Relaxed structures from a DFT study of interstitial P in ZnInGaO4 (R3m)

They can include metastable forms and reference structures, such as a clean host or a free molecule. Learned potentials proposed many of the starting structures, and made any amorphous part.

A periodic cell (Ga9In9O36PZn9, charge +1), relaxed in r2SCAN:
64
Lattice="-4.966 -8.6013 0 4.966 -8.6013 0 -1.6553 -4.7785 8.5883" pbc="T T T"
Zn 3.361 -6.287 0.304
O 1.652 -12.391 0.528
O -0.018 -9.575 0.54
O 3.306 -9.507 0.531
O -1.626 -6.634 0.516
O 0.183 -15.393 0.618
O -3.307 -9.491 0.571
O 1.543 -6.836 0.605
O -0.114 -3.788 0.555
O -1.657 -14.307 2.337
O -3.255 -11.505 2.312
O -0.125 -11.527 2.352
O 1.676 -14.268 2.513
Ga 1.617 -12.383 2.486
O 3.27 -11.435 2.509
Ga -0.056 -9.58 2.487
Ga -3.297 -9.535 2.515
Ga 3.312 -9.546 2.483
O -1.655 -8.561 2.456
Ga 1.585 -6.675 2.506
Ga -1.652 -6.643 2.466
O -0.01 -5.677 2.485
Ga -0.038 -3.787 2.493
O -0.007 -17.212 2.559
Ga 0.08 -15.297 2.553
Ga -1.696 -12.459 2.666
O 1.63 -8.61 2.657
O -1.619 -18.17 4.448
O -0.031 -15.214 4.428
O -3.306 -15.12 4.408
O -4.955 -12.349 4.421
O 1.584 -12.31 4.441
O -3.299 -9.573 4.431
O -0.087 -9.623 4.422
O -1.674 -6.654 4.401
O -1.719 -12.438 4.512
In 1.702 -8.45 5.181
In 0.024 -17.167 5.488
In 1.649 -14.29 5.472
In -0.076 -11.464 5.541
In 3.3 -11.428 5.497
In -1.671 -8.555 5.534
In -0.054 -5.637 5.503
In -1.663 -14.283 5.621
In -3.373 -11.434 5.596
O -1.54 -16.155 6.529
O -3.347 -7.593 6.546
O -1.715 -4.687 6.543
O -3.355 -13.348 6.615
O 0.006 -13.343 6.579
O -5.021 -10.458 6.592
O -1.742 -10.51 6.565
O -0.338 -7.332 6.664
O 1.686 -10.865 6.92
P 0.934 -9.361 7.272
Zn -1.592 -16.222 8.464
Zn 1.601 -16.205 8.496
Zn -0.045 -13.463 8.507
Zn -4.926 -10.464 8.542
Zn -1.608 -10.448 8.518
Zn -1.626 -4.816 8.482
O -3.245 -17.367 8.58
Zn -3.313 -13.32 8.577
Zn -0.249 -7.493 8.586

A periodic cell (Ga25In25O100PZn25, charge +1), relaxed in r2SCAN:
176
Lattice="-8.2766 -4.7785 8.5883 0 9.557 8.5883 -8.2766 4.7785 -8.5883" pbc="T T T"
O -8.245 4.77 -6.195
Ga -9.992 3.804 -6.006
Ga -8.28 6.762 -5.997
Ga -6.664 3.827 -5.817
O -9.894 3.854 -4.098
O -8.282 6.636 -4.097
O -6.657 3.816 -3.98
In -9.926 1.911 -3.06
In -3.332 1.913 -3.076
In -6.624 7.636 -3.057
In -13.214 1.939 -3.038
In -11.604 4.79 -3.042
In -9.96 7.646 -3.045
In -8.284 10.493 -2.986
In -6.633 1.892 -2.919
In -8.308 4.789 -2.901
In -4.968 4.777 -2.939
O -11.561 2.891 -1.991
O -9.973 5.746 -1.954
O -8.307 8.541 -1.991
O -4.956 2.848 -1.941
O -8.305 2.851 -1.934
O -6.629 5.748 -1.94
Zn -11.587 2.865 -0.024
Zn -8.295 2.855 0.035
Zn -4.972 2.859 0.032
Zn -1.726 2.949 -0.038
Zn -9.955 5.728 0.012
Zn -6.634 5.743 0.029
Zn -3.329 5.75 0.009
Zn -8.305 8.558 -0.032
Zn -6.621 11.214 0.054
Zn -0.38 0.279 0.326
O -13.253 1.912 0.539
O -9.954 1.891 0.556
O -6.63 1.895 0.558
O -3.301 1.898 0.568
O -11.599 4.76 0.554
O -8.291 4.775 0.555
O -4.974 4.776 0.557
O -9.949 7.633 0.56
O -6.629 7.662 0.557
O -8.342 10.45 0.586
O -6.63 11.573 2.327
O -13.366 -0.071 2.353
Ga -11.63 -0.964 2.5
Ga -8.304 -0.956 2.525
Ga -4.989 -0.958 2.535
O -9.971 -0.015 2.506
O -6.647 -0.009 2.512
Ga -13.26 1.876 2.504
Ga -9.945 1.896 2.52
Ga -6.634 1.901 2.532
Ga -3.325 1.911 2.54
O -11.606 2.835 2.506
O -14.88 2.865 2.526
O -8.291 2.858 2.496
O -4.981 2.86 2.496
Ga -14.898 4.778 2.524
Ga -11.591 4.751 2.52
Ga -8.288 4.773 2.528
Ga -4.977 4.775 2.527
Ga -1.667 4.788 2.544
O -13.235 5.713 2.477
O -9.944 5.724 2.506
O -6.634 5.732 2.495
O -3.33 5.735 2.518
Ga -13.198 7.615 2.47
Ga -9.931 7.639 2.523
Ga -6.632 7.645 2.524
Ga -3.339 7.649 2.515
O -11.573 8.607 2.48
O -8.28 8.598 2.533
O -4.992 8.611 2.523
Ga -11.578 10.518 2.502
Ga -8.289 10.512 2.53
Ga -4.961 10.519 2.532
O -9.923 11.474 2.535
O -3.351 0.009 2.573
O -1.688 2.878 2.57
O -13.256 1.824 4.449
O -13.1 7.543 4.424
O -11.561 10.524 4.439
O -4.988 -0.956 4.487
O -11.662 -0.935 4.451
O -8.304 -0.944 4.475
O -9.933 1.894 4.467
O -6.637 1.9 4.478
O -3.335 1.913 4.49
O -11.574 4.734 4.467
O -14.909 4.757 4.453
O -8.284 4.762 4.472
O -4.998 4.758 4.47
O -1.655 4.78 4.484
O -9.912 7.628 4.47
O -6.636 7.628 4.473
O -3.378 7.637 4.454
O -8.221 10.544 4.461
O -5.034 10.548 4.461
In -14.722 8.611 5.132
In -9.955 0 5.535
In -11.582 2.824 5.526
In -8.288 2.853 5.55
In -9.927 5.71 5.548
In -3.359 5.704 5.526
In -11.516 8.594 5.542
In -8.267 8.591 5.531
In -5.005 8.588 5.536
In -1.744 8.559 5.497
In -8.294 -2.826 5.55
In -6.641 -0.001 5.562
In -4.988 2.854 5.559
In -13.204 5.652 5.553
In -6.641 5.722 5.551
O -13.074 9.621 6.531
O -9.978 -1.895 6.59
O -6.635 -1.92 6.618
O -11.578 0.942 6.629
O -8.297 0.948 6.624
O -4.987 0.946 6.618
O -13.213 3.715 6.592
O -9.936 3.799 6.614
O -6.641 3.811 6.604
O -3.342 3.807 6.614
O -11.563 6.67 6.602
O -8.284 6.68 6.614
O -5.002 6.68 6.612
O -1.767 6.652 6.572
O -6.632 9.53 6.631
O -9.879 9.567 6.597
O -3.364 9.557 6.576
O -14.815 6.246 6.723
P -15.922 8.374 7.188
Zn -13.242 3.798 8.548
Zn -6.627 3.82 8.547
Zn -1.628 6.729 8.529
O -15.036 8.738 8.529
Zn -13.182 9.605 8.468
Zn -3.411 9.567 8.54
Zn -6.611 -1.877 8.577
Zn -8.287 0.965 8.597
Zn -4.968 0.951 8.579
Zn -9.934 3.82 8.578
Zn -3.303 3.848 8.573
Zn -11.563 6.678 8.554
Zn -8.283 6.681 8.574
Zn -4.962 6.683 8.576
Zn -9.94 9.548 8.565
Zn -6.658 9.538 8.6
O -6.626 0.015 9.144
O -4.984 2.881 9.133
O -9.931 5.726 9.148
O -3.294 5.756 9.133
O -11.61 8.589 9.125
O -8.305 8.586 9.149
O -8.318 -2.666 9.225
O -9.955 0.032 9.162
O -11.593 2.873 9.15
O -8.258 2.892 9.173
O -13.177 5.696 9.176
O -6.628 5.706 9.153
O -5.004 8.593 9.154
O -1.814 8.597 9.224
O -8.28 0.947 11.074
Ga -8.302 2.853 11.116
O -9.955 3.823 11.101
Ga -9.934 5.728 11.113
Ga -6.63 5.762 11.086
O -11.58 6.689 11.132
O -8.294 6.691 11.091
O -4.966 6.689 11.085
O -6.595 3.818 11.268
O -6.644 5.838 13.045
O -8.365 2.822 13.051
O -9.915 5.71 13.084
O -8.594 5.006 15.486

A periodic cell (Ga25In25O100PZn25, charge +3), relaxed in r2SCAN:
176
Lattice="-8.2766 -4.7785 8.5883 0 9.557 8.5883 -8.2766 4.7785 -8.5883" pbc="T T T"
O -8.289 4.775 -6.178
Ga -9.935 3.824 -6.019
Ga -6.587 3.801 -6.019
Ga -8.28 6.736 -6.019
O -9.937 3.825 -4.107
O -6.654 3.838 -4.103
O -8.286 6.664 -4.104
In -13.226 1.927 -3.028
In -9.937 1.917 -2.986
In -6.648 1.927 -3.03
In -3.381 1.925 -2.963
In -11.589 4.779 -2.984
In -8.285 4.78 -2.987
In -4.978 4.789 -3.047
In -9.936 7.624 -3.028
In -6.622 7.639 -3.048
In -8.304 10.455 -2.966
O -11.588 2.872 -1.952
O -8.288 2.873 -1.953
O -5.018 2.904 -1.961
O -9.936 5.731 -1.952
O -6.618 5.742 -1.973
O -8.274 8.548 -1.96
Zn -13.19 0.011 0.006
Zn -6.683 0.013 0.007
Zn -14.864 2.914 0.005
Zn -11.59 2.87 0.02
Zn -8.286 2.872 0.016
Zn -5.009 2.914 0.007
Zn -9.935 5.733 0.019
Zn -6.621 5.738 -0.014
Zn -11.611 8.548 0.005
Zn -8.26 8.55 0.007
Zn -16.348 0.123 0.222
Zn -3.528 0.127 0.22
Zn -9.935 11.228 0.222
O -13.256 1.908 0.572
O -9.936 1.899 0.56
O -6.619 1.91 0.574
O -3.322 2.024 0.608
O -11.604 4.788 0.56
O -8.268 4.788 0.561
O -4.958 4.811 0.569
O -6.592 7.642 0.568
O -9.936 7.657 0.572
O -8.188 10.456 0.608
Ga -3.378 7.61 2.34
O -3.305 -0.003 2.411
O -9.935 11.48 2.409
Ga -11.584 -0.953 2.532
Ga -8.286 -0.954 2.533
O -13.224 0.004 2.547
O -9.935 -0.007 2.539
Ga -13.239 1.916 2.532
Ga -9.934 1.911 2.52
Ga -6.63 1.916 2.533
O -14.887 2.886 2.547
O -11.589 2.869 2.509
O -8.28 2.869 2.512
Ga -14.896 4.785 2.533
Ga -11.591 4.781 2.521
Ga -8.277 4.78 2.521
Ga -4.972 4.785 2.533
Ga -1.657 4.801 2.532
O -13.252 5.74 2.541
O -9.934 5.734 2.509
O -6.616 5.74 2.539
O -3.315 5.754 2.52
Ga -13.247 7.64 2.532
Ga -9.934 7.64 2.533
Ga -6.622 7.641 2.533
O -11.598 8.582 2.547
O -8.271 8.582 2.547
O -4.955 8.59 2.524
Ga -4.951 10.504 2.53
Ga -5.006 -0.978 2.568
O -6.647 0.003 2.551
Ga -3.311 1.957 2.569
O -4.982 2.887 2.551
O -1.657 2.909 2.564
Ga -11.628 10.492 2.569
Ga -8.24 10.493 2.57
O -6.59 11.45 2.571
O -3.063 7.793 4.338
O -11.591 -1.011 4.494
O -8.287 -1.015 4.493
O -4.942 -0.944 4.484
O -13.251 1.912 4.479
O -9.938 1.898 4.46
O -6.622 1.912 4.479
O -3.309 1.884 4.485
O -14.952 4.811 4.494
O -11.604 4.788 4.46
O -8.268 4.79 4.46
O -4.92 4.817 4.494
O -1.661 4.82 4.5
O -13.298 7.675 4.493
O -9.937 7.652 4.48
O -6.576 7.675 4.495
O -11.57 10.534 4.484
O -8.306 10.533 4.486
O -4.937 10.496 4.5
In -9.937 -0.014 5.51
In -6.621 0.009 5.537
In -11.596 2.869 5.504
In -8.278 2.868 5.501
In -4.973 2.862 5.537
In -13.259 5.744 5.508
In -9.938 5.741 5.505
In -6.612 5.745 5.511
In -11.583 8.605 5.54
In -8.292 8.606 5.542
In -8.217 -2.855 5.629
In -3.292 5.676 5.629
In -14.861 8.655 5.623
In -5.014 8.656 5.625
O -9.936 3.825 6.516
O -9.939 -2.008 6.584
O -6.58 -1.874 6.627
O -11.577 0.946 6.581
O -8.296 0.945 6.575
O -4.981 0.963 6.613
O -13.252 3.846 6.577
O -6.621 3.845 6.575
O -3.321 3.768 6.628
O -14.987 6.742 6.581
O -11.612 6.687 6.578
O -8.263 6.687 6.581
O -4.885 6.745 6.584
O -9.939 9.55 6.615
O -13.196 9.583 6.627
O -6.679 9.584 6.628
O -1.657 6.443 6.809
O -3.532 9.685 6.809
In -1.66 8.604 6.887
Zn -9.935 3.825 8.415
Zn -11.588 0.926 8.527
Zn -8.278 0.929 8.518
Zn -13.273 3.843 8.521
Zn -6.597 3.84 8.518
Zn -11.619 6.707 8.521
Zn -8.251 6.707 8.527
Zn -9.934 -1.88 8.584
Zn -4.972 0.959 8.572
Zn -14.879 6.679 8.579
Zn -4.993 6.676 8.585
Zn -9.936 9.555 8.575
O -1.661 8.604 8.987
O -9.931 0.027 9.145
O -11.558 2.891 9.057
O -8.312 2.89 9.055
O -13.228 5.727 9.146
O -9.937 5.697 9.056
O -6.643 5.722 9.146
O -8.273 -2.757 9.194
O -6.635 0.034 9.158
O -5.003 2.862 9.158
O -3.404 5.676 9.195
O -14.805 8.554 9.196
O -11.57 8.579 9.157
O -8.302 8.579 9.158
O -5.069 8.555 9.196
Ga -8.216 2.833 10.925
Ga -9.934 5.81 10.927
O -8.276 0.978 11.115
O -6.639 3.812 11.115
Ga -6.641 5.725 11.12
O -11.572 6.685 11.112
O -8.296 6.684 11.107
O -9.933 3.824 11.217
O -5.003 6.67 11.153
O -8.531 3.015 12.93
O -9.935 5.447 12.927
P -9.935 3.825 13.083
O -6.661 5.719 13.088
O -8.065 4.904 15.398

A periodic cell (Ga25In25O100PZn25, charge +5), relaxed in r2SCAN:
176
Lattice="-8.2766 -4.7785 8.5883 0 9.557 8.5883 -8.2766 4.7785 -8.5883" pbc="T T T"
O -8.217 4.75 -6.178
Ga -9.962 3.792 -5.991
Ga -8.261 6.74 -5.991
Ga -6.625 3.831 -5.755
O -9.89 3.837 -4.074
O -8.263 6.656 -4.074
O -6.622 3.829 -3.933
In -13.254 2.023 -3.104
In -8.374 10.477 -3.103
In -9.939 1.914 -3.009
In -3.306 1.915 -3.031
In -11.584 4.803 -3.047
In -9.946 7.64 -3.047
In -6.622 7.66 -3.01
In -6.621 1.902 -2.872
In -8.288 4.792 -2.872
In -4.952 4.793 -2.873
O -11.624 2.853 -1.982
O -9.965 5.76 -1.951
O -8.277 8.649 -1.983
O -8.314 2.85 -1.913
O -4.926 2.85 -1.916
O -6.619 5.785 -1.913
Zn -6.621 -0.005 0.021
Zn -11.564 2.92 -0.008
Zn -9.938 5.745 0.017
Zn -8.303 8.563 -0.009
Zn -8.289 2.863 0.061
Zn -4.952 2.863 0.056
Zn -6.62 5.752 0.06
Zn -12.965 0.17 0.287
Zn -0.311 0.187 0.281
Zn -6.622 11.151 0.284
O -6.618 1.902 0.546
O -8.288 4.789 0.545
O -4.952 4.787 0.546
O -9.957 7.665 0.549
O -9.975 1.89 0.555
O -3.265 1.891 0.559
O -13.269 1.998 0.589
O -11.611 4.801 0.55
O -6.619 7.699 0.555
O -8.358 10.502 0.589
O -13.31 -0.03 2.41
Ga -13.161 7.606 2.377
O -6.623 11.551 2.409
Ga -8.283 -0.928 2.501
Ga -4.96 -0.929 2.503
O -9.949 -0.001 2.514
O -6.621 0 2.483
O -3.296 -0.001 2.523
Ga -9.938 1.912 2.529
Ga -6.621 1.918 2.509
Ga -3.303 1.912 2.529
O -11.599 2.863 2.511
O -8.288 2.864 2.469
O -4.954 2.864 2.475
O -1.643 2.865 2.525
Ga -14.895 4.821 2.515
Ga -11.565 4.771 2.5
Ga -8.272 4.78 2.51
Ga -4.968 4.78 2.509
Ga -1.671 4.77 2.506
O -13.231 5.731 2.537
O -9.93 5.742 2.481
O -3.308 5.741 2.484
O -6.62 5.752 2.47
Ga -9.904 7.645 2.499
Ga -3.335 7.645 2.501
Ga -6.619 7.657 2.528
O -11.571 8.604 2.536
O -8.27 8.624 2.511
O -4.97 8.625 2.514
Ga -11.616 10.5 2.514
Ga -11.56 -0.986 2.591
Ga -13.256 1.961 2.6
O -14.896 2.931 2.596
Ga -8.319 10.509 2.6
Ga -4.923 10.513 2.592
O -9.979 11.444 2.595
O -6.624 1.929 4.442
O -11.541 4.759 4.449
O -8.263 4.775 4.443
O -4.978 4.779 4.442
O -13.159 7.605 4.429
O -9.885 7.627 4.448
O -11.63 -0.933 4.51
O -8.279 -0.905 4.45
O -4.969 -0.905 4.45
O -13.254 1.881 4.515
O -9.936 1.914 4.469
O -3.307 1.915 4.469
O -1.696 4.766 4.452
O -3.352 7.631 4.45
O -6.621 7.655 4.468
O -11.702 10.458 4.55
O -8.249 10.547 4.515
O -5.002 10.548 4.51
O -14.902 4.918 4.55
In -8.267 -2.756 5.482
In -9.938 0.024 5.545
In -6.622 0.05 5.514
In -11.571 2.861 5.549
In -8.276 2.874 5.515
In -4.969 2.874 5.508
In -13.144 5.695 5.466
In -9.889 5.716 5.514
In -6.622 5.737 5.514
In -3.351 5.718 5.514
In -11.498 8.547 5.465
In -1.743 8.547 5.482
In -8.257 8.6 5.548
In -4.985 8.603 5.545
O -9.9 -1.93 6.602
O -6.624 -1.932 6.587
O -11.555 0.981 6.639
O -8.27 0.959 6.582
O -4.974 0.962 6.577
O -9.928 3.836 6.583
O -6.62 3.828 6.554
O -3.316 3.834 6.577
O -13.243 3.876 6.602
O -11.611 6.711 6.577
O -8.28 6.689 6.583
O -4.962 6.691 6.582
O -1.635 6.712 6.587
O -9.972 9.54 6.602
O -6.622 9.525 6.64
O -3.274 9.548 6.601
O -14.911 7.153 6.785
O -13.644 9.348 6.786
P -14.912 8.617 7.303
Zn -8.272 0.945 8.525
Zn -4.97 0.948 8.515
Zn -9.941 3.84 8.525
Zn -6.621 3.827 8.476
Zn -3.302 3.837 8.515
Zn -11.536 6.666 8.538
Zn -8.29 6.698 8.524
Zn -4.951 6.699 8.525
Zn -9.959 -1.856 8.571
Zn -6.619 -1.844 8.556
Zn -11.577 0.966 8.608
Zn -13.214 3.785 8.574
Zn -1.708 6.661 8.555
Zn -9.883 9.558 8.574
Zn -3.365 9.562 8.571
O -14.914 8.617 8.828
O -9.911 0.018 9.14
O -6.616 0.032 9.143
O -11.565 2.884 9.137
O -8.266 2.879 9.08
O -4.975 2.877 9.083
O -9.917 5.732 9.142
O -6.622 5.726 9.08
O -3.331 5.722 9.142
O -8.277 8.581 9.137
O -4.966 8.583 9.138
O -8.253 -2.773 9.178
O -13.16 5.729 9.178
O -11.538 8.541 9.179
O -1.717 8.543 9.177
Ga -8.357 2.826 10.963
Ga -6.619 5.832 10.963
O -8.283 0.951 11.103
O -9.946 3.826 11.107
O -6.621 3.829 11.119
Ga -9.901 5.722 11.1
O -8.28 6.707 11.107
O -4.959 6.706 11.102
O -11.535 6.665 11.204
O -8.368 2.822 13.012
O -6.621 5.845 13.012
O -9.812 5.671 13.14
In -6.627 3.832 13.259
O -7.903 4.57 15.37

A periodic cell (Ga25In25O100PZn25, charge +4, atomic moments summing to 0.7 μB), relaxed in r2SCAN:
176
Lattice="-8.2766 -4.7785 8.5883 0 9.557 8.5883 -8.2766 4.7785 -8.5883" pbc="T T T"
O -8.219 4.752 -6.181
Ga -9.961 3.794 -5.994
Ga -8.262 6.739 -5.994
Ga -6.625 3.831 -5.765
O -9.89 3.839 -4.076
O -8.264 6.656 -4.076
O -6.622 3.83 -3.94
In -13.252 2.022 -3.101
In -8.371 10.477 -3.1
In -9.939 1.915 -3.012
In -3.306 1.915 -3.034
In -11.584 4.803 -3.046
In -9.946 7.64 -3.046
In -6.622 7.66 -3.013
In -6.62 1.902 -2.877
In -8.289 4.792 -2.877
In -4.952 4.792 -2.878
O -11.62 2.856 -1.983
O -9.964 5.76 -1.951
O -8.277 8.645 -1.983
O -8.312 2.851 -1.915
O -4.928 2.851 -1.918
O -6.62 5.783 -1.915
Zn -6.622 -0.004 0.02
Zn -11.564 2.919 -0.009
Zn -9.938 5.744 0.016
Zn -3.303 5.744 0.019
Zn -8.303 8.564 -0.01
Zn -8.288 2.863 0.058
Zn -4.953 2.864 0.053
Zn -6.62 5.752 0.058
Zn -12.964 0.17 0.279
Zn -0.31 0.187 0.274
Zn -6.622 11.148 0.279
O -6.619 1.904 0.547
O -11.607 4.801 0.55
O -8.287 4.789 0.545
O -4.954 4.787 0.547
O -9.955 7.662 0.549
O -9.972 1.892 0.555
O -3.268 1.893 0.559
O -13.266 2 0.589
O -6.62 7.696 0.555
O -8.36 10.498 0.588
O -13.308 -0.029 2.407
Ga -13.161 7.606 2.378
O -6.623 11.548 2.406
Ga -8.283 -0.928 2.502
Ga -4.96 -0.928 2.503
O -9.947 0.001 2.515
O -6.621 0.002 2.484
O -3.297 0.001 2.524
Ga -9.938 1.912 2.528
Ga -6.621 1.918 2.511
Ga -3.303 1.912 2.529
O -11.597 2.864 2.512
O -8.287 2.864 2.471
O -4.955 2.864 2.477
O -1.645 2.865 2.525
Ga -14.896 4.819 2.515
Ga -11.566 4.771 2.501
Ga -8.272 4.78 2.512
Ga -4.968 4.78 2.511
Ga -1.672 4.77 2.506
O -13.23 5.729 2.531
O -9.928 5.74 2.482
O -3.31 5.74 2.485
O -6.62 5.751 2.471
Ga -9.905 7.645 2.501
Ga -3.335 7.645 2.502
Ga -6.619 7.656 2.529
O -11.569 8.604 2.531
O -8.27 8.622 2.513
O -4.97 8.622 2.515
Ga -11.615 10.501 2.514
Ga -11.561 -0.984 2.589
Ga -13.255 1.96 2.597
O -14.896 2.929 2.593
Ga -8.318 10.508 2.598
Ga -4.924 10.512 2.591
O -9.977 11.446 2.592
O -6.625 1.93 4.445
O -8.264 4.776 4.445
O -4.979 4.78 4.445
O -13.156 7.603 4.426
O -9.887 7.628 4.45
O -11.63 -0.932 4.508
O -8.28 -0.903 4.451
O -4.969 -0.904 4.451
O -13.253 1.88 4.513
O -9.936 1.916 4.469
O -3.308 1.916 4.469
O -11.543 4.76 4.45
O -1.696 4.766 4.452
O -14.902 4.912 4.547
O -3.352 7.631 4.451
O -6.622 7.654 4.469
O -11.697 10.461 4.546
O -8.248 10.547 4.514
O -5.003 10.547 4.509
In -8.268 -2.757 5.485
In -9.939 0.025 5.546
In -6.623 0.049 5.518
In -11.571 2.861 5.549
In -8.277 2.874 5.518
In -4.969 2.874 5.511
In -13.149 5.696 5.472
In -9.892 5.717 5.518
In -6.623 5.738 5.518
In -3.35 5.719 5.519
In -1.741 8.548 5.485
In -11.502 8.55 5.471
In -8.258 8.6 5.549
In -4.986 8.603 5.547
O -9.904 -1.926 6.6
O -6.624 -1.929 6.589
O -11.557 0.981 6.64
O -8.272 0.961 6.584
O -4.973 0.963 6.579
O -9.928 3.835 6.586
O -6.621 3.828 6.556
O -3.316 3.833 6.579
O -13.243 3.871 6.602
O -11.61 6.709 6.58
O -8.28 6.689 6.585
O -4.963 6.691 6.584
O -1.637 6.71 6.589
O -9.969 9.543 6.602
O -6.623 9.526 6.64
O -3.278 9.549 6.6
O -14.908 7.145 6.796
O -13.638 9.345 6.797
P -14.91 8.612 7.306
Zn -8.274 0.943 8.528
Zn -4.969 0.947 8.518
Zn -9.943 3.841 8.528
Zn -6.621 3.828 8.48
Zn -3.301 3.837 8.519
Zn -11.538 6.667 8.54
Zn -8.291 6.7 8.527
Zn -4.95 6.702 8.528
Zn -9.959 -1.857 8.569
Zn -6.618 -1.846 8.556
Zn -13.215 3.786 8.573
Zn -1.706 6.663 8.556
Zn -9.884 9.56 8.573
Zn -3.364 9.563 8.569
O -14.916 8.615 8.833
O -9.915 0.017 9.139
O -6.616 0.031 9.141
O -11.568 2.882 9.137
O -8.268 2.879 9.077
O -4.974 2.877 9.081
O -9.917 5.732 9.141
O -6.623 5.728 9.077
O -3.331 5.723 9.141
O -8.277 8.585 9.136
O -4.967 8.587 9.137
O -8.256 -2.77 9.177
O -13.158 5.724 9.179
O -11.534 8.542 9.178
O -1.721 8.545 9.176
Ga -8.357 2.826 10.963
Ga -6.62 5.833 10.963
O -8.284 0.949 11.098
O -9.948 3.826 11.102
O -6.622 3.83 11.113
Ga -9.902 5.723 11.1
O -8.282 6.71 11.102
O -4.958 6.709 11.097
O -11.536 6.666 11.203
O -8.372 2.818 13.009
O -6.62 5.851 13.009
O -9.816 5.674 13.137
In -6.629 3.834 13.255
O -7.903 4.567 15.375

A periodic cell (Ga9In9O36PZn9, charge +3), relaxed in r2SCAN:
64
Lattice="-4.966 -8.6013 0 4.966 -8.6013 0 -1.6553 -4.7785 8.5883" pbc="T T T"
Zn 1.641 -14.329 0.013
Zn 3.298 -11.459 0.013
Zn -3.337 -11.487 0.276
Zn 0.027 -11.484 0.308
Zn -1.652 -8.569 0.278
O -0.025 -15.288 0.527
O 3.296 -9.536 0.526
O -1.644 -6.663 0.544
O -0.017 -3.846 0.545
O -1.656 -12.537 0.634
O 1.667 -12.431 0.575
O -3.379 -9.518 0.585
O 0.099 -9.501 0.634
O 1.671 -6.699 0.567
O -0.005 -17.198 2.513
Ga 0.027 -15.317 2.472
O 1.656 -14.342 2.511
O -3.313 -11.461 2.467
O 0.002 -11.469 2.525
O 3.318 -11.464 2.511
Ga 3.348 -9.566 2.471
Ga -3.338 -9.54 2.545
O -1.662 -8.601 2.465
Ga -1.678 -6.688 2.511
Ga 1.667 -6.697 2.464
Ga -0.011 -3.802 2.511
Ga -1.659 -12.431 2.555
Ga 1.677 -12.435 2.567
Ga 0.005 -9.549 2.555
O -0.028 -5.717 2.601
O -1.611 -14.348 2.687
O 1.689 -8.634 2.686
O -3.331 -15.281 4.397
O -1.526 -18.184 4.486
O 0.086 -15.39 4.487
O 1.663 -12.428 4.495
O -4.901 -12.335 4.482
O -1.71 -12.328 4.497
O -3.287 -9.57 4.458
O -0.11 -9.557 4.497
O -1.699 -6.792 4.482
In -1.553 -14.302 5.15
In 1.679 -8.707 5.15
In -0.092 -5.681 5.191
In 0.071 -17.244 5.524
In 1.66 -14.336 5.596
In 0.013 -11.476 5.594
In 3.313 -11.472 5.596
In -3.309 -11.406 5.559
In -1.708 -8.634 5.561
O -0.065 -13.413 6.537
O 1.652 -10.438 6.537
O -1.595 -4.814 6.543
O -2.013 -16.04 6.608
O -3.299 -13.819 6.636
O -4.939 -10.506 6.63
O -1.66 -10.509 6.628
O -3.303 -7.671 6.63
O 0.387 -7.436 6.638
P -3.285 -15.304 7.304
Zn 0.015 -13.379 8.494
Zn 3.298 -13.372 8.524
Zn 1.661 -10.526 8.494
Zn -1.646 -10.519 8.584

A periodic cell (Ga9In9O36PZn9, charge +5), relaxed in r2SCAN:
64
Lattice="-4.966 -8.6013 0 4.966 -8.6013 0 -1.6553 -4.7785 8.5883" pbc="T T T"
Zn 1.699 -14.2 0.041
O 3.936 -10.111 0.008
Zn -0.205 -11.578 0.09
Zn -3.031 -11.355 0.292
O -0.145 -3.802 0.355
O 1.611 -12.254 0.517
O 0.014 -9.584 0.529
O 0.042 -15.207 0.6
O -3.194 -9.463 0.599
O -1.631 -6.666 0.561
O 1.627 -6.515 0.607
O -1.686 -12.589 0.669
O 1.79 -8.621 2.28
O -0.056 -17.212 2.373
O -3.335 -11.484 2.42
Ga 0.029 -15.277 2.55
O 1.685 -14.256 2.542
Ga 1.669 -12.335 2.484
O -0.041 -11.446 2.531
O 3.343 -11.402 2.484
Ga 0.059 -9.55 2.486
Ga -3.317 -9.522 2.514
Ga -1.625 -6.628 2.503
O 0.017 -5.635 2.522
Ga -1.653 -12.476 2.65
Ga 1.648 -6.667 2.582
O -1.653 -14.389 2.744
Ga 3.357 -9.564 2.705
O -1.603 -8.578 2.663
Ga -0.026 -3.765 2.675
O -3.387 -9.591 4.433
O 0.174 -9.48 4.45
O 0.116 -15.377 4.539
O 1.656 -12.321 4.477
O -1.617 -6.663 4.506
O -1.629 -18.156 4.553
O -1.607 -12.431 4.576
O -4.939 -12.345 4.554
O 1.536 -6.795 4.577
In -1.636 -8.677 5.125
In 1.705 -14.225 5.394
In -1.647 -14.385 5.507
In 0.032 -11.402 5.505
In 0.016 -17.262 5.566
In 3.333 -11.434 5.645
In 1.757 -8.632 5.6
In -0.017 -5.646 5.564
In -3.282 -11.464 5.654
O -1.589 -10.425 6.519
O -3.283 -13.428 6.6
O 1.62 -10.473 6.639
O -1.666 -4.716 6.593
O -1.603 -16.246 6.683
O -4.925 -10.477 6.671
O 0.096 -13.759 6.83
O -3.153 -7.84 6.781
O -0.755 -7.381 7.098
P -2.106 -7.517 7.889
Zn 0.318 -15.409 8.068
Zn -3.271 -13.312 8.535
Zn -1.697 -10.508 8.486
Zn -6.424 -13.209 8.556
Zn -0.32 -13.022 8.585
Zn 1.689 -10.593 8.572
